Relaxed structures: BiSb3Se2Te4

One point defect at a time was put into a sheet of BiSb3Se2Te4: Se vacancy (next to 2 Bi and 4 Sb); Sb-on-Se antisite (next to 1 Bi and 5 Sb). The perfect cell has 20 atoms. Its lattice was held, and the atoms relaxed.

A neutral Se vacancy (next to 2 Bi and 4 Sb) in a sheet of BiSb3Se2Te4, 20-atom cell, relaxed in PBEsol (VASP):
19
Lattice="4.1831 7.2586 0 -8.3663 0 0 0 0 20.0927" pbc="T T F"
Te -2.092 1.19 6.543
Te -4.204 4.814 6.572
Te 0.021 4.814 6.572
Te -6.275 1.199 6.696
Sb -2.092 3.61 8.29
Sb 0.052 7.199 8.287
Sb 4.131 7.199 8.287
Sb 2.092 3.725 8.405
Se -4.191 2.391 10.009
Se 0.008 2.391 10.009
Se -2.092 6.048 9.98
Bi -4.299 4.875 11.673
Bi 0.116 4.875 11.673
Sb -6.275 1.205 11.78
Sb -2.092 1.174 11.767
Te -2.092 3.597 13.372
Te -4.172 0.044 13.517
Te -0.011 0.044 13.517
Te -6.275 3.561 13.541

A neutral Sb-on-Se antisite (next to 1 Bi and 5 Sb) in a sheet of BiSb3Se2Te4, 20-atom cell, spin-polarized, relaxed in PBEsol (VASP):
20
Lattice="4.1831 7.2586 0 -8.3663 0 0 0 0 20.0927" pbc="T T F"
Te -4.183 4.812 6.398
Te -6.273 1.2 6.495
Te -2.093 1.2 6.495
Te 0 4.836 6.506
Sb -6.262 3.631 8.204
Sb -2.104 3.631 8.204
Sb -4.183 7.233 8.191
Sb 0 7.252 8.227
Se -4.183 2.387 10.006
Sb 0 2.389 10
Se -2.091 6.053 9.976
Se 2.091 6.053 9.976
Sb -6.269 1.211 11.844
Sb -2.097 1.211 11.844
Bi -4.183 4.82 11.787
Bi 0 4.858 11.879
Te 0 0.043 13.56
Te -6.257 3.553 13.602
Te -2.109 3.553 13.602
Te -4.183 0.089 13.675
